Relaxed structures: CdAl2Se4

In CdAl2Se4, every Al atom was replaced by Sc, Ga or In. Each began in the structure of CdAl2Se4, and the atoms and the lattice relaxed within its symmetry.

CdGa2Se4 (Fd-3m), relaxed in PBE (GPAW):
{"group": "Fd-3m", "origin": 2, "cell": {"a": 11.096}, "sites": [["Cd", "8a", 0.125, 0.125, 0.125], ["Ga", "16d", 0, 0, 0.5], ["Se", "32e", 0.0129, 0.0129, 0.7371]]}

CdIn2Se4 (Fd-3m), relaxed in PBE (GPAW):
{"group": "Fd-3m", "origin": 2, "cell": {"a": 11.545}, "sites": [["Cd", "8a", 0.125, 0.125, 0.125], ["In", "16d", 0, 0, 0.5], ["Se", "32e", 0.0094, 0.0094, 0.7406]]}

CdGa2Se4 (Fd-3m), held on the lattice of CdAl2Se4, relaxed in PBE (GPAW):
{"group": "Fd-3m", "origin": 2, "cell": {"a": 10.955}, "sites": [["Cd", "8a", 0.125, 0.125, 0.125], ["Ga", "16d", 0, 0, 0.5], ["Se", "32e", 0.0125, 0.0125, 0.7375]]}
